Relaxed structures: ScAlN2

In ScAlN2, one N atom in 14 (next to 3 Al and 1 Sc) was replaced by C or Si. All runs used one cell of 28 atoms, in which the atoms and the lattice relaxed.

C substituting for N (next to 3 Al and 1 Sc) in ScAlN2 (R3m), 1 in 14, spin-polarized, relaxed in LDA (Quantum ESPRESSO):
{"group": "R3", "cell": {"a": 8.595, "c": 15.956}, "sites": [["Al", "3a", 0, 0, 0.5718], ["Al", "9b", 0.0511, 0.2514, 0.2382], ["Al", "9b", 0.1414, 0.711, 0.5721], ["C", "3a", 0, 0, 0.2089], ["N", "3a", 0, 0, 0.6898], ["N", "9b", 0.0423, 0.2332, 0.8692], ["N", "9b", 0.0489, 0.242, 0.3564], ["N", "9b", 0.1425, 0.7119, 0.6901], ["N", "9b", 0.1433, 0.7102, 0.2018], ["Sc", "3a", 0, 0, 0.0729], ["Sc", "9b", 0.0499, 0.2384, 0.7379], ["Sc", "9b", 0.144, 0.7145, 0.0699]]}

Si substituting for N (next to 3 Al and 1 Sc) in ScAlN2 (R3m), 1 in 14, spin-polarized, relaxed in LDA (Quantum ESPRESSO):
{"group": "R3", "cell": {"a": 8.737, "c": 16.057}, "sites": [["Al", "3a", 0, 0, 0.8532], ["Al", "9b", 0.0393, 0.7972, 0.5241], ["Al", "9b", 0.1063, 0.3824, 0.853], ["N", "3a", 0, 0, 0.735], ["N", "9b", 0.0395, 0.8154, 0.8928], ["N", "9b", 0.0452, 0.7958, 0.4074], ["N", "9b", 0.1348, 0.4185, 0.736], ["N", "9b", 0.1443, 0.4456, 0.2222], ["Sc", "3a", 0, 0, 0.3887], ["Sc", "9b", 0.0482, 0.8126, 0.0253], ["Sc", "9b", 0.1477, 0.4274, 0.3535], ["Si", "3a", 0, 0, 0.2299]]}
